Relaxed structures: Sr2YAg2

In Sr2YAg2, one Ag atom in 12 was replaced by Cd, In or Au. All runs used one cell of 30 atoms, in which the atoms and the lattice relaxed.

Sr2YAg2 (P4/mbm), relaxed in r2SCAN:
{"group": "P4/mbm", "cell": {"a": 8.175, "c": 4.706}, "sites": [["Ag", "4h", 0.1268, 0.3732, 0.5], ["Sr", "4g", 0.1703, 0.6703, 0], ["Y", "2b", 0, 0, 0.5]]}

Sr2YAg2 (P4/mbm), relaxed in PBEsol:
{"group": "P4/mbm", "cell": {"a": 8.004, "c": 4.682}, "sites": [["Ag", "4h", 0.1274, 0.3726, 0.5], ["Sr", "4g", 0.1704, 0.6704, 0], ["Y", "2b", 0, 0, 0.5]]}

Cd substituting for Ag in Sr2YAg2 (P4/mbm), 1 in 12, relaxed in r2SCAN:
{"group": "Amm2", "cell": {"a": 14.279, "b": 11.569, "c": 11.529}, "sites": [["Ag", "2a", 0, 0, 0.1279], ["Ag", "4c", 0.3347, 0, 0.873], ["Ag", "4c", 0.3349, 0, 0.1271], ["Ag", "4d", 0, 0.1263, 0.501], ["Ag", "8f", 0.3348, 0.1266, 0.4997], ["Cd", "2a", 0, 0, 0.8742], ["Sr", "2b", 0.5, 0, 0.3299], ["Sr", "2b", 0.5, 0, 0.6707], ["Sr", "4c", 0.1685, 0, 0.3289], ["Sr", "4c", 0.1699, 0, 0.6687], ["Sr", "4e", 0.5, 0.1701, 0], ["Sr", "8f", 0.1701, 0.172, 0.0004], ["Y", "4d", 0, 0.2473, 0.25], ["Y", "8f", 0.3364, 0.2497, 0.25]]}

Cd substituting for Ag in Sr2YAg2 (P4/mbm), 1 in 12, relaxed in PBEsol:
{"group": "Amm2", "cell": {"a": 14.264, "b": 11.311, "c": 11.264}, "sites": [["Ag", "2a", 0, 0, 0.1294], ["Ag", "4c", 0.3348, 0, 0.8723], ["Ag", "4c", 0.3349, 0, 0.1276], ["Ag", "4d", 0, 0.127, 0.5005], ["Ag", "8f", 0.335, 0.1271, 0.4997], ["Cd", "2a", 0, 0, 0.8748], ["Sr", "2b", 0.5, 0, 0.3297], ["Sr", "2b", 0.5, 0, 0.6707], ["Sr", "4c", 0.1687, 0, 0.3287], ["Sr", "4c", 0.17, 0, 0.6691], ["Sr", "4e", 0.5, 0.1701, 0], ["Sr", "8f", 0.1704, 0.1723, 0.0004], ["Y", "4d", 0, 0.2469, 0.2491], ["Y", "8f", 0.337, 0.2499, 0.25]]}

In substituting for Ag in Sr2YAg2 (P4/mbm), 1 in 12, relaxed in r2SCAN:
{"group": "Amm2", "cell": {"a": 14.48, "b": 11.526, "c": 11.444}, "sites": [["Ag", "2a", 0, 0, 0.1297], ["Ag", "4c", 0.3355, 0, 0.126], ["Ag", "4c", 0.3373, 0, 0.8723], ["Ag", "4d", 0, 0.1253, 0.503], ["Ag", "8f", 0.3353, 0.1263, 0.4993], ["In", "2a", 0, 0, 0.8747], ["Sr", "2b", 0.5, 0, 0.3293], ["Sr", "2b", 0.5, 0, 0.6694], ["Sr", "4c", 0.1688, 0, 0.3288], ["Sr", "4c", 0.1725, 0, 0.6712], ["Sr", "4e", 0.5, 0.1702, 0.9987], ["Sr", "8f", 0.1712, 0.1721, 0.9995], ["Y", "4d", 0, 0.2485, 0.7532], ["Y", "8f", 0.3396, 0.2485, 0.2489]]}

In substituting for Ag in Sr2YAg2 (P4/mbm), 1 in 12, relaxed in PBEsol:
{"group": "Amm2", "cell": {"a": 14.426, "b": 11.296, "c": 11.189}, "sites": [["Ag", "2a", 0, 0, 0.1313], ["Ag", "4c", 0.3352, 0, 0.127], ["Ag", "4c", 0.3368, 0, 0.8715], ["Ag", "4d", 0, 0.1262, 0.502], ["Ag", "8f", 0.3354, 0.1269, 0.4994], ["In", "2a", 0, 0, 0.8756], ["Sr", "2b", 0.5, 0, 0.3292], ["Sr", "2b", 0.5, 0, 0.6697], ["Sr", "4c", 0.1693, 0, 0.3288], ["Sr", "4c", 0.1722, 0, 0.6706], ["Sr", "4e", 0.5, 0.1701, 0.9991], ["Sr", "8f", 0.1716, 0.1725, 0.9995], ["Y", "4d", 0, 0.2498, 0.2516], ["Y", "8f", 0.3394, 0.2492, 0.2493]]}

Au substituting for Ag in Sr2YAg2 (P4/mbm), 1 in 12, relaxed in r2SCAN:
{"group": "Amm2", "cell": {"a": 14.115, "b": 11.515, "c": 11.555}, "sites": [["Ag", "2a", 0, 0, 0.126], ["Ag", "4c", 0.3329, 0, 0.1271], ["Ag", "4c", 0.3334, 0, 0.8736], ["Ag", "4d", 0, 0.127, 0.4999], ["Ag", "8f", 0.3325, 0.127, 0.5], ["Au", "2a", 0, 0, 0.8658], ["Sr", "2b", 0.5, 0, 0.3304], ["Sr", "2b", 0.5, 0, 0.6704], ["Sr", "4c", 0.1648, 0, 0.3295], ["Sr", "4c", 0.1664, 0, 0.6711], ["Sr", "4e", 0.5, 0.1705, 0.0003], ["Sr", "8f", 0.1648, 0.1687, 0.9997], ["Y", "4d", 0, 0.244, 0.7525], ["Y", "8f", 0.3326, 0.2498, 0.2502]]}

Au substituting for Ag in Sr2YAg2 (P4/mbm), 1 in 12, relaxed in PBEsol:
{"group": "Amm2", "cell": {"a": 14.052, "b": 11.275, "c": 11.312}, "sites": [["Ag", "2a", 0, 0, 0.1264], ["Ag", "4c", 0.333, 0, 0.1277], ["Ag", "4c", 0.3335, 0, 0.8729], ["Ag", "4d", 0, 0.1275, 0.4999], ["Ag", "8f", 0.3326, 0.1277, 0.5], ["Au", "2a", 0, 0, 0.8663], ["Sr", "2b", 0.5, 0, 0.3301], ["Sr", "2b", 0.5, 0, 0.6705], ["Sr", "4c", 0.1651, 0, 0.3294], ["Sr", "4c", 0.1664, 0, 0.6712], ["Sr", "4e", 0.5, 0.1706, 0.0002], ["Sr", "8f", 0.1651, 0.169, 0.9997], ["Y", "4d", 0, 0.2448, 0.7524], ["Y", "8f", 0.3327, 0.2498, 0.2501]]}
